Relaxed structures: KRhSe2

The amount of Mn in KRhSe2 was varied, by putting it in place of one Rh atom in cells of 28 and 16 atoms. In each cell the atoms and the lattice relaxed.

KRhSe2 (R3m), relaxed in BEEF-vdW (VASP):
{"group": "R3m", "cell": {"a": 3.907, "c": 21.949}, "sites": [["K", "3a", 0, 0, 0.0001], ["Rh", "3a", 0, 0, 0.169], ["Se", "3a", 0, 0, 0.5579], ["Se", "3a", 0, 0, 0.7794]]}

Mn substituting for Rh in KRhSe2 (R3m), 14.3% Mn, spin-polarized, relaxed in r2SCAN (our DFT code):
{"group": "R3", "cell": {"a": 10.158, "c": 21.819}, "sites": [["K", "3a", 0, 0, 0.142], ["K", "9b", 0.0492, 0.236, 0.8105], ["K", "9b", 0.1437, 0.7145, 0.1431], ["Mn", "3a", 0, 0, 0.3119], ["Rh", "9b", 0.0472, 0.2371, 0.9784], ["Rh", "9b", 0.1434, 0.7138, 0.3116], ["Se", "3a", 0, 0, 0.7007], ["Se", "3a", 0, 0, 0.9225], ["Se", "9b", 0.048, 0.2378, 0.5885], ["Se", "9b", 0.0493, 0.245, 0.3704], ["Se", "9b", 0.1371, 0.7157, 0.919], ["Se", "9b", 0.1433, 0.7148, 0.701]]}

Mn substituting for Rh in KRhSe2 (R3m), 14.3% Mn, spin-polarized, relaxed in PBEsol (our DFT code):
{"group": "R3", "cell": {"a": 10.107, "c": 21.408}, "sites": [["K", "3a", 0, 0, 0.8589], ["K", "9b", 0.0478, 0.8097, 0.5236], ["K", "9b", 0.1457, 0.4302, 0.8568], ["Mn", "3a", 0, 0, 0.688], ["Rh", "9b", 0.0478, 0.8101, 0.3548], ["Rh", "9b", 0.1435, 0.429, 0.6881], ["Se", "3a", 0, 0, 0.0768], ["Se", "3a", 0, 0, 0.2999], ["Se", "9b", 0.0483, 0.8099, 0.9664], ["Se", "9b", 0.0486, 0.8058, 0.7465], ["Se", "9b", 0.1397, 0.4244, 0.2973], ["Se", "9b", 0.1435, 0.4286, 0.0772]]}

Mn substituting for Rh in KRhSe2 (R3m), 14.3% Mn, spin-polarized, relaxed in BEEF-vdW (VASP):
{"group": "R3", "cell": {"a": 10.335, "c": 22.138}, "sites": [["K", "3a", 0, 0, 0.8583], ["K", "9b", 0.0478, 0.8099, 0.5235], ["K", "9b", 0.1457, 0.4302, 0.8564], ["Mn", "3a", 0, 0, 0.6881], ["Rh", "9b", 0.0473, 0.8101, 0.3549], ["Rh", "9b", 0.1435, 0.4295, 0.6882], ["Se", "3a", 0, 0, 0.077], ["Se", "3a", 0, 0, 0.2998], ["Se", "9b", 0.0481, 0.81, 0.9663], ["Se", "9b", 0.0488, 0.8048, 0.7468], ["Se", "9b", 0.1386, 0.423, 0.2971], ["Se", "9b", 0.1435, 0.4289, 0.0774]]}

Mn substituting for Rh in KRhSe2 (R3m), 25% Mn, spin-polarized, relaxed in r2SCAN (our DFT code):
{"group": "R3m", "cell": {"a": 7.68, "c": 21.959}, "sites": [["K", "3a", 0, 0, 0.4968], ["K", "9b", 0.001, 0.5005, 0.5004], ["Mn", "3a", 0, 0, 0.3307], ["Rh", "9b", 0.1668, 0.3336, 0.6646], ["Se", "3a", 0, 0, 0.721], ["Se", "3a", 0, 0, 0.9424], ["Se", "9b", 0.011, 0.5055, 0.7234], ["Se", "9b", 0.1719, 0.3437, 0.2728]]}

Mn substituting for Rh in KRhSe2 (R3m), 25% Mn, spin-polarized, relaxed in PBEsol (our DFT code):
{"group": "R3m", "cell": {"a": 7.626, "c": 21.55}, "sites": [["K", "3a", 0, 0, 0.5011], ["K", "9b", 0.1672, 0.3344, 0.8333], ["Mn", "3a", 0, 0, 0.6691], ["Rh", "9b", 0.0004, 0.5002, 0.669], ["Se", "3a", 0, 0, 0.0574], ["Se", "3a", 0, 0, 0.2798], ["Se", "9b", 0.0055, 0.5028, 0.0592], ["Se", "9b", 0.1702, 0.3403, 0.6112]]}

Mn substituting for Rh in KRhSe2 (R3m), 25% Mn, spin-polarized, relaxed in BEEF-vdW (VASP):
{"group": "R3m", "cell": {"a": 7.81, "c": 22.277}, "sites": [["K", "3a", 0, 0, 0.5023], ["K", "9b", 0.1671, 0.3343, 0.8332], ["Mn", "3a", 0, 0, 0.6693], ["Rh", "9b", 0.0003, 0.5001, 0.6688], ["Se", "3a", 0, 0, 0.057], ["Se", "3a", 0, 0, 0.2798], ["Se", "9b", 0.0088, 0.5044, 0.0598], ["Se", "9b", 0.1714, 0.3428, 0.6106]]}
